Relaxed structures: AlVO4

In AlVO4, every V atom was replaced by P, As or Nb. Each began in the structure of AlVO4, and the atoms and the lattice relaxed within its symmetry.

AlPO4 (F-43m), unstable to distortion according to a learned potential, relaxed in r2SCAN-L (VASP):
{"group": "F-43m", "cell": {"a": 7.485}, "sites": [["Al", "4d", 0.25, 0.25, 0.75], ["O", "16e", 0.1172, 0.1172, 0.8828], ["P", "4a", 0, 0, 0]]}

AlAsO4 (F-43m), unstable to distortion according to a learned potential, relaxed in PBEsol (VASP) (doubtful: two programs disagree under PBEsol):
{"group": "F-43m", "cell": {"a": 7.865}, "sites": [["Al", "4d", 0.25, 0.25, 0.75], ["As", "4a", 0, 0, 0], ["O", "16e", 0.1229, 0.1229, 0.8771]]}

AlNbO4 (F-43m), relaxed in BLYP (Quantum ESPRESSO):
{"group": "F-43m", "cell": {"a": 8.387}, "sites": [["Al", "4d", 0.25, 0.25, 0.75], ["Nb", "4a", 0, 0, 0], ["O", "16e", 0.128, 0.128, 0.872]]}

AlNbO4 (F-43m), held on the lattice of AlVO4, relaxed in BLYP (Quantum ESPRESSO):
{"group": "F-43m", "cell": {"a": 8.069}, "sites": [["Al", "4d", 0.25, 0.25, 0.75], ["Nb", "4a", 0, 0, 0], ["O", "16e", 0.1292, 0.1292, 0.8708]]}
